Relaxed structures: Sn4Ge5Si7

In Sn4Ge5Si7, one Si atom in 14 (site 1 of 7) was replaced by C, P or Pb. All runs used one cell of 32 atoms, in which the atoms and the lattice relaxed.

Sn4Ge5Si7 (Cm), relaxed in r2SCAN+rVV10:
{"group": "Cm", "cell": {"a": 27.741, "b": 4.067, "c": 7.068, "beta": 104.63}, "sites": [["Ge", "2a", 0.084, 0.5, 0.9129], ["Ge", "2a", 0.2985, 0.5, 0.8094], ["Ge", "2a", 0.3276, 0.5, 0.5113], ["Ge", "2a", 0.4191, 0.5, 0.5922], ["Ge", "2a", 0.4465, 0, 0.4426], ["Si", "2a", 0.0791, 0, 0.4125], ["Si", "2a", 0.1742, 0.5, 0.0036], ["Si", "2a", 0.2008, 0, 0.1818], ["Si", "2a", 0.2085, 0.5, 0.7284], ["Si", "2a", 0.3315, 0, 0.9857], ["Si", "2a", 0.4203, 0, 0.0802], ["Si", "2a", 0.4489, 0.5, 0.9512], ["Sn", "2a", 0.0442, 0.5, 0.5422], ["Sn", "2a", 0.0458, 0, 0.0451], ["Sn", "2a", 0.1753, 0, 0.5114], ["Sn", "2a", 0.2963, 0, 0.2895]]}

C substituting for Si (site 1 of 7) in Sn4Ge5Si7 (Cm), 1 in 14, relaxed in r2SCAN:
32
Lattice="0.0009 8.079 0.0005 1.8073 -4.0398 -6.7796 -11.9658 2.018 -6.7403" pbc="T T T"
Si -8.352 -0.024 -11.904
Si -8.352 4.061 -11.917
Ge -9.675 0.009 -9.813
Ge -9.595 4.027 -9.785
Si -2.395 2.017 -9.102
Sn -5.808 0.017 -8.802
Sn -5.818 4.026 -8.798
Ge -9.256 2.008 -8.363
Ge -9.298 6.067 -8.412
Si -3.321 -0.014 -8.275
Si -3.324 4.049 -8.274
Ge -6.953 6.067 -7.722
Ge -6.895 2.016 -7.623
Sn 0.583 -0.028 -7.106
Sn 0.555 4.068 -7.112
Si -10.696 2.03 -6.387
Si -10.655 6.048 -6.375
Sn -3.438 0.175 -5.589
Sn -3.429 3.862 -5.584
Ge -6.8 6.058 -5.302
Ge -6.505 2.019 -5.198
Si -0.898 0.039 -5.058
Si -0.885 3.995 -5.037
C -4.502 2.02 -4.608
Si -7.833 4.005 -4.561
Si -4.504 6.057 -4.649
Si -7.831 8.113 -4.562
Sn -0.149 2.005 -3.686
Sn -0.268 6.067 -3.728
Si -4.236 2.019 -2.637
Ge -1.927 2.024 -1.831
Ge -1.87 6.056 -1.73

C substituting for Si (site 1 of 7) in Sn4Ge5Si7 (Cm), 1 in 14, relaxed in PBEsol:
32
Lattice="0.0012 8.0496 0.0012 1.8025 -4.0255 -6.7662 -11.9294 2.0097 -6.7251" pbc="T T T"
Si -8.325 -0.027 -11.883
Si -8.326 4.047 -11.902
Ge -9.637 0.01 -9.796
Ge -9.536 4.009 -9.762
Si -2.39 2.008 -9.079
Sn -5.784 0.021 -8.79
Sn -5.798 4.009 -8.785
Ge -9.274 6.047 -8.391
Si -3.3 -0.025 -8.253
Ge -9.227 1.996 -8.337
Si -3.304 4.042 -8.254
Ge -6.929 6.048 -7.702
Ge -6.872 2.007 -7.59
Sn 0.581 -0.031 -7.085
Sn 0.544 4.058 -7.094
Si -10.675 2.024 -6.374
Si -10.624 6.023 -6.357
Sn -3.444 0.182 -5.577
Sn -3.43 3.838 -5.572
Ge -6.779 6.036 -5.286
Ge -6.476 2.01 -5.172
Si -0.91 0.046 -5.048
Si -0.894 3.968 -5.021
C -4.492 2.012 -4.599
Si -7.809 3.984 -4.557
Si -4.486 6.033 -4.636
Si -7.809 8.088 -4.558
Sn -0.122 1.992 -3.669
Sn -0.26 6.045 -3.729
Si -4.231 2.011 -2.645
Ge -1.93 2.02 -1.839
Ge -1.863 6.033 -1.733

C substituting for Si (site 1 of 7) in Sn4Ge5Si7 (Cm), 1 in 14, relaxed in r2SCAN+rVV10:
32
Lattice="0.001 8.0515 0.0006 1.8016 -4.026 -6.7578 -11.9326 2.0109 -6.7198" pbc="T T T"
Si -8.33 -0.025 -11.867
Si -8.331 4.048 -11.882
Ge -9.647 0.009 -9.783
Ge -9.563 4.012 -9.754
Si -2.389 2.01 -9.072
Sn -5.792 0.018 -8.774
Sn -5.802 4.012 -8.771
Ge -9.273 6.047 -8.387
Ge -9.229 2 -8.337
Si -3.311 -0.017 -8.246
Si -3.313 4.038 -8.246
Ge -6.934 6.047 -7.697
Ge -6.877 2.009 -7.596
Sn 0.581 -0.029 -7.083
Sn 0.551 4.056 -7.09
Si -10.67 2.023 -6.37
Si -10.627 6.026 -6.356
Sn -3.432 0.176 -5.571
Sn -3.421 3.847 -5.566
Ge -6.782 6.038 -5.285
Ge -6.485 2.012 -5.18
Si -0.899 0.04 -5.042
Si -0.885 3.98 -5.02
C -4.491 2.013 -4.595
Si -4.492 6.036 -4.635
Si -7.81 8.087 -4.551
Si -7.811 3.989 -4.549
Sn -0.142 1.996 -3.671
Sn -0.264 6.047 -3.716
Si -4.225 2.012 -2.63
Ge -1.924 2.018 -1.828
Ge -1.864 6.035 -1.726

P substituting for Si (site 1 of 7) in Sn4Ge5Si7 (Cm), 1 in 14, relaxed in r2SCAN:
32
Lattice="0.0008 8.1695 -0.0005 1.8191 -4.0841 -6.8608 -12.0657 2.0417 -6.8278" pbc="T T T"
Si -8.464 -0.005 -12.055
Si -8.464 4.09 -12.058
Ge -9.743 0.002 -9.917
Ge -9.735 4.083 -9.916
Si -2.403 -2.042 -9.207
Si -2.385 2.042 -9.213
Sn -5.873 -0.005 -8.922
Sn -5.871 4.09 -8.923
Ge -9.371 2.042 -8.505
Ge -9.386 6.127 -8.519
Si -3.365 0.007 -8.387
Si -3.362 4.078 -8.387
Ge -6.998 2.043 -7.822
Ge -7.025 6.127 -7.826
Sn 0.63 -0.001 -7.175
Sn 0.626 4.086 -7.179
Si -10.736 2.043 -6.456
Si -10.729 6.125 -6.455
Sn -3.326 -0.039 -5.769
Sn -3.322 4.123 -5.769
Ge -6.873 2.042 -5.379
Ge -6.874 6.127 -5.389
Si -0.833 0.005 -5.104
Si -0.829 4.081 -5.102
P -4.534 2.043 -4.692
Si -4.563 6.126 -4.696
Si -7.966 4.092 -4.621
Si -7.967 8.161 -4.622
Sn -0.223 2.041 -3.732
Sn -0.229 6.129 -3.741
Ge -1.878 2.043 -1.747
Ge -1.862 6.125 -1.742

P substituting for Si (site 1 of 7) in Sn4Ge5Si7 (Cm), 1 in 14, relaxed in PBEsol:
32
Lattice="0.0008 8.151 -0.0006 1.8147 -4.0748 -6.8454 -12.026 2.0371 -6.8098" pbc="T T T"
Si -8.439 -0.006 -12.03
Si -8.44 4.082 -12.034
Ge -9.701 0.003 -9.894
Ge -9.69 4.072 -9.891
Si -2.393 -2.037 -9.19
Si -2.374 2.038 -9.187
Sn -5.853 -0.006 -8.906
Sn -5.851 4.082 -8.907
Ge -9.341 2.037 -8.48
Ge -9.358 6.114 -8.497
Si -3.351 0.008 -8.369
Si -3.348 4.069 -8.369
Ge -6.968 2.039 -7.799
Ge -6.998 6.113 -7.805
Sn 0.631 -0.002 -7.156
Sn 0.623 4.078 -7.162
Si -10.704 2.039 -6.439
Si -10.693 6.11 -6.436
Sn -3.324 -0.039 -5.754
Sn -3.319 4.114 -5.753
Ge -6.846 2.037 -5.36
Ge -6.856 6.113 -5.371
Si -0.834 0.007 -5.092
Si -0.828 4.07 -5.089
P -4.517 2.038 -4.679
Si -4.553 6.112 -4.675
Si -7.943 4.082 -4.612
Si -7.945 8.144 -4.614
Sn -0.21 2.036 -3.725
Sn -0.222 6.116 -3.734
Ge -1.869 2.039 -1.748
Ge -1.853 6.11 -1.738

P substituting for Si (site 1 of 7) in Sn4Ge5Si7 (Cm), 1 in 14, relaxed in r2SCAN+rVV10:
32
Lattice="0.0008 8.143 -0.0005 1.8135 -4.0709 -6.8388 -12.0282 2.035 -6.8059" pbc="T T T"
Si -8.44 -0.006 -12.017
Si -8.441 4.077 -12.021
Ge -9.709 0.002 -9.884
Ge -9.701 4.069 -9.883
Si -2.395 -2.036 -9.178
Si -2.376 2.035 -9.183
Sn -5.856 -0.005 -8.893
Sn -5.854 4.077 -8.894
Ge -9.341 2.035 -8.477
Ge -9.357 6.107 -8.492
Si -3.354 0.008 -8.36
Si -3.352 4.064 -8.36
Ge -6.975 2.037 -7.794
Ge -7.003 6.107 -7.799
Sn 0.629 -0.001 -7.152
Sn 0.623 4.073 -7.157
Si -10.704 2.037 -6.437
Si -10.696 6.105 -6.435
Sn -3.318 -0.038 -5.751
Sn -3.314 4.11 -5.751
Ge -6.85 2.035 -5.36
Ge -6.855 6.107 -5.37
Si -0.832 0.006 -5.087
Si -0.827 4.067 -5.085
P -4.52 2.036 -4.678
Si -4.552 6.106 -4.68
Si -7.942 4.078 -4.607
Si -7.944 8.135 -4.608
Sn -0.217 2.034 -3.719
Sn -0.225 6.11 -3.727
Ge -1.872 2.037 -1.744
Ge -1.856 6.105 -1.738

Pb substituting for Si (site 1 of 7) in Sn4Ge5Si7 (Cm), 1 in 14, relaxed in r2SCAN:
32
Lattice="-0.0001 8.2086 -0.0001 1.8223 -4.1043 -6.9186 -12.2135 2.0523 -6.9191" pbc="T T T"
Si -8.618 0.017 -12.174
Si -8.617 4.088 -12.168
Ge -9.895 -0.006 -10.027
Ge -9.938 4.11 -10.043
Si -2.419 2.053 -9.301
Si -2.393 -2.053 -9.14
Sn -5.938 -0.01 -9.017
Sn -5.934 4.116 -9.018
Ge -9.52 2.057 -8.652
Ge -9.493 6.151 -8.618
Si -3.405 -0.006 -8.433
Si -3.405 4.11 -8.436
Ge -7.148 2.056 -7.979
Ge -7.113 6.154 -7.916
Sn 0.65 0.016 -7.233
Sn 0.668 4.089 -7.224
Si -10.872 6.163 -6.55
Si -10.843 2.046 -6.541
Sn -3.287 -0.124 -5.859
Sn -3.296 4.228 -5.864
Ge -7.168 2.052 -5.536
Ge -6.944 6.157 -5.459
Si -0.806 -0.02 -5.152
Si -0.816 4.122 -5.162
Pb -4.626 2.051 -4.782
Si -4.592 6.158 -4.758
Si -8.119 4.127 -4.682
Si -8.12 8.186 -4.679
Sn -0.293 2.057 -3.776
Sn -0.224 6.148 -3.762
Ge -1.879 6.161 -1.761
Ge -1.855 2.049 -1.704

Pb substituting for Si (site 1 of 7) in Sn4Ge5Si7 (Cm), 1 in 14, relaxed in PBEsol:
32
Lattice="-0.0002 8.1847 0 1.8168 -4.0924 -6.9015 -12.1805 2.0465 -6.9032" pbc="T T T"
Si -8.6 0.019 -12.149
Si -8.598 4.074 -12.141
Ge -9.859 -0.007 -10.003
Ge -9.909 4.1 -10.022
Si -2.416 2.047 -9.272
Si -2.384 -2.048 -9.116
Sn -5.92 -0.012 -9.004
Sn -5.915 4.106 -9.004
Ge -9.496 2.053 -8.633
Ge -9.47 6.132 -8.595
Si -3.396 -0.006 -8.417
Si -3.396 4.098 -8.421
Ge -7.125 2.05 -7.965
Ge -7.093 6.136 -7.895
Sn 0.652 0.021 -7.212
Sn 0.68 4.071 -7.199
Si -10.8 2.04 -6.521
Si -10.841 6.146 -6.532
Sn -3.288 4.225 -5.854
Sn -3.279 -0.131 -5.848
Ge -7.164 2.046 -5.526
Ge -6.928 6.139 -5.441
Si -0.818 4.11 -5.153
Si -0.807 -0.02 -5.139
Pb -4.624 2.046 -4.771
Si -8.103 4.12 -4.675
Si -4.589 6.14 -4.734
Si -8.103 8.158 -4.671
Sn -0.293 2.053 -3.761
Sn -0.215 6.129 -3.752
Ge -1.876 6.145 -1.761
Ge -1.851 2.04 -1.689

Pb substituting for Si (site 1 of 7) in Sn4Ge5Si7 (Cm), 1 in 14, relaxed in r2SCAN+rVV10:
32
Lattice="-0.0001 8.18 -0.0001 1.8158 -4.0899 -6.8944 -12.178 2.0452 -6.8971" pbc="T T T"
Si -8.597 0.017 -12.134
Si -8.596 4.074 -12.127
Ge -9.865 -0.007 -9.993
Ge -9.909 4.097 -10.009
Si -2.414 2.045 -9.268
Si -2.386 -2.046 -9.111
Sn -5.921 -0.01 -8.987
Sn -5.916 4.102 -8.987
Ge -9.492 2.051 -8.625
Ge -9.464 6.13 -8.59
Si -3.395 -0.005 -8.405
Si -3.395 4.095 -8.408
Ge -7.126 2.049 -7.953
Ge -7.093 6.133 -7.888
Sn 0.647 0.017 -7.209
Sn 0.667 4.074 -7.199
Si -10.811 2.039 -6.522
Si -10.841 6.142 -6.531
Sn -3.278 -0.123 -5.839
Sn -3.287 4.215 -5.844
Ge -7.149 2.044 -5.518
Ge -6.924 6.136 -5.439
Si -0.804 -0.02 -5.133
Si -0.815 4.107 -5.144
Pb -4.617 2.044 -4.768
Si -8.097 4.113 -4.668
Si -4.582 6.137 -4.741
Si -8.098 8.157 -4.664
Sn -0.291 2.05 -3.76
Sn -0.221 6.126 -3.746
Ge -1.876 6.14 -1.757
Ge -1.851 2.041 -1.698
